Relaxed structures: Hg3AsSe3SI

Sheets with different numbers of (0001) layers were taken from layered Hg3AsSe3SI, stacked as in the bulk. Indices refer to the conventional cell of the ordered crystal (P63mc). Each sheet stands free in vacuum, and its atoms and in-plane lattice relaxed.

Hg3AsSe3SI (P63mc), relaxed in r2SCAN+D3(BJ):
{"group": "P6_3mc", "cell": {"a": 7.712, "c": 9.897}, "sites": [["As", "2a", 0, 0, 0.2334], ["Hg", "6c", 0.0122, 0.5061, 0.2406], ["I", "2b", "1/3", "2/3", 0.5222], ["S", "2b", "1/3", "2/3", 0.1135], ["Se", "6c", 0.1523, 0.3045, 0.8646]]}

Hg3AsSe3SI (P63mc), relaxed in PBE+D3(BJ):
{"group": "P6_3mc", "cell": {"a": 7.746, "c": 9.626}, "sites": [["As", "2a", 0, 0, 0.2304], ["Hg", "6c", 0.0118, 0.5059, 0.2401], ["I", "2b", "1/3", "2/3", 0.5202], ["S", "2b", "1/3", "2/3", 0.1077], ["Se", "6c", 0.1519, 0.3037, 0.8687]]}

A sheet of Hg3AsSe3SI (P63mc), 1 layer, relaxed in r2SCAN+D3(BJ):
9
Lattice="7.5925 0 0 -3.7962 6.5753 0 0 0 16.4931" pbc="T T F"
I 0 4.384 6.49
S 3.796 2.192 7.451
Hg 3.796 0.026 8.632
Hg 1.921 3.274 8.632
Hg 5.672 3.274 8.632
As 0 0 8.815
Se 0 2.055 10.054
Se -2.017 5.548 10.054
Se 2.017 5.548 10.054

A sheet of Hg3AsSe3SI (P63mc), 1 layer, relaxed in PBE+D3(BJ):
9
Lattice="7.632 0 0 -3.816 6.6095 0 0 0 16.4931" pbc="T T F"
I 0 4.406 6.49
S 3.816 2.203 7.443
Hg 3.816 0.024 8.631
Hg 1.928 3.293 8.631
Hg 5.703 3.293 8.631
As 0 0 8.8
Se 0 2.063 10.062
Se -2.029 5.578 10.062
Se 2.029 5.578 10.062

A sheet of Hg3AsSe3SI (P63mc), 2 layers, relaxed in r2SCAN+D3(BJ):
18
Lattice="7.6511 0 0 -3.8255 6.626 0 0 0 21.9741" pbc="T T F"
I 0 4.417 6.743
S 3.826 2.209 7.655
Hg 3.826 0.042 8.851
Hg 1.949 3.292 8.851
Hg 5.702 3.292 8.851
As 0 0 8.984
Se 0 2.052 10.231
Se -2.049 5.6 10.231
Se 2.049 5.6 10.231
I 3.826 2.209 11.838
S 0 4.417 12.784
Hg -1.886 3.328 13.935
Hg 1.886 3.328 13.935
Hg 0 6.595 13.935
As 0 0 14.02
Se 1.771 1.023 15.293
Se 5.88 1.023 15.293
Se 3.826 4.581 15.293

A sheet of Hg3AsSe3SI (P63mc), 2 layers, relaxed in PBE+D3(BJ):
18
Lattice="7.6928 0 0 -3.8464 6.6621 0 0 0 21.9741" pbc="T T F"
I 0 4.441 6.822
S 3.846 2.221 7.711
Hg 3.846 0.04 8.921
Hg 1.958 3.311 8.921
Hg 5.735 3.311 8.921
As 0 0 9.048
Se 0 2.062 10.316
Se -2.06 5.631 10.316
Se 2.06 5.631 10.316
I 3.846 2.221 11.791
S 0 4.441 12.712
As 0 0 13.897
Hg -1.899 3.345 13.871
Hg 1.899 3.345 13.871
Hg 0 6.634 13.871
Se 1.767 1.02 15.217
Se 5.926 1.02 15.217
Se 3.846 4.622 15.217

A sheet of Hg3AsSe3SI (P63mc), 3 layers, relaxed in r2SCAN+D3(BJ):
27
Lattice="7.672 0 0 -3.836 6.6442 0 0 0 27.4551" pbc="T T F"
I 0 4.429 7.003
S 3.836 2.215 7.919
Hg 3.836 0.042 9.107
Hg 1.954 3.301 9.107
Hg 5.718 3.301 9.107
As 0 0 9.226
Se 0 2.052 10.476
Se -2.059 5.618 10.476
Se 2.059 5.618 10.476
I 3.836 2.215 12.078
S 0 4.429 12.964
Hg -1.877 3.346 14.148
Hg 1.877 3.346 14.148
Hg 0 6.597 14.148
As 0 0 14.204
Se 1.767 1.02 15.484
Se 5.905 1.02 15.484
Se 3.836 4.603 15.484
I 0 4.429 17.081
S 3.836 2.215 18.023
As 0 0 19.238
Hg 3.836 0.032 19.169
Hg 1.946 3.306 19.169
Hg 5.726 3.306 19.169
Se 0 2.046 20.513
Se -2.064 5.621 20.513
Se 2.064 5.621 20.513

A sheet of Hg3AsSe3SI (P63mc), 3 layers, relaxed in PBE+D3(BJ):
27
Lattice="7.7164 0 0 -3.8582 6.6826 0 0 0 27.4551" pbc="T T F"
I 0 4.455 7.174
S 3.858 2.228 8.065
Hg 3.858 0.04 9.267
Hg 1.964 3.321 9.267
Hg 5.753 3.321 9.267
As 0 0 9.378
Se 0 2.063 10.649
Se -2.072 5.651 10.649
Se 2.072 5.651 10.649
I 3.858 2.228 12.114
S 0 4.455 12.957
As 0 0 14.168
Hg -1.89 3.364 14.156
Hg 1.89 3.364 14.156
Hg 0 6.637 14.156
Se 1.768 1.021 15.488
Se 5.949 1.021 15.488
Se 3.858 4.642 15.488
I 0 4.455 16.95
S 3.858 2.228 17.86
As 0 0 19.015
Hg 3.858 0.032 19.015
Hg 1.957 3.325 19.015
Hg 5.76 3.325 19.015
Se 0 2.04 20.341
Se -2.092 5.663 20.341
Se 2.092 5.663 20.341
